Relaxed structures: O

In pure O, every O atom was replaced by S or Se. Each began in the structure of O, and the atoms and the lattice relaxed within its symmetry.

O (R-3m), spin-polarized, unstable to distortion according to a learned potential, relaxed in rVV10 (our DFT code):
{"group": "R-3m", "cell": {"a": 3.332, "c": 11.026}, "sites": [["O", "6c", 0, 0, 0.0557]]}

O (R-3m), spin-polarized, unstable to distortion according to a learned potential, relaxed in BEEF-vdW (VASP):
{"group": "R-3m", "cell": {"a": 3.396, "c": 11.142}, "sites": [["O", "6c", 0, 0, 0.0554]]}

O (R-3m), spin-polarized, unstable to distortion according to a learned potential, relaxed in LDA (Quantum ESPRESSO):
{"group": "R-3m", "cell": {"a": 3.162, "c": 10.463}, "sites": [["O", "6c", 0, 0, 0.0575]]}

O (R-3m), spin-polarized, unstable to distortion according to a learned potential, relaxed in HSE06+D3(BJ) (our DFT code):
{"group": "R-3m", "cell": {"a": 3.602, "c": 11.482}, "sites": [["O", "6c", 0, 0, 0.0519]]}

S (R-3m), unstable to distortion according to a learned potential, relaxed in rVV10 (our DFT code):
{"group": "R-3m", "cell": {"a": 3.228, "c": 14.808}, "sites": [["S", "6c", 0, 0, 0.0643]]}

S (R-3m), unstable to distortion according to a learned potential, relaxed in BEEF-vdW (VASP):
{"group": "R-3m", "cell": {"a": 3.256, "c": 15.856}, "sites": [["S", "6c", 0, 0, 0.0594]]}

S (R-3m), unstable to distortion according to a learned potential, relaxed in LDA (Quantum ESPRESSO):
{"group": "R-3m", "cell": {"a": 3.086, "c": 14.064}, "sites": [["S", "6c", 0, 0, 0.0668]]}

S (R-3m), unstable to distortion according to a learned potential, relaxed in HSE06+D3(BJ) (our DFT code):
{"group": "R-3m", "cell": {"a": 3.089, "c": 14.482}, "sites": [["S", "6c", 0, 0, 0.0644]]}

Se (R-3m), unstable to distortion according to a learned potential, relaxed in rVV10 (our DFT code):
{"group": "R-3m", "cell": {"a": 3.484, "c": 15.303}, "sites": [["Se", "6c", 0, 0, 0.0721]]}

Se (R-3m), unstable to distortion according to a learned potential, relaxed in BEEF-vdW (VASP):
{"group": "R-3m", "cell": {"a": 3.516, "c": 15.771}, "sites": [["Se", "6c", 0, 0, 0.0695]]}
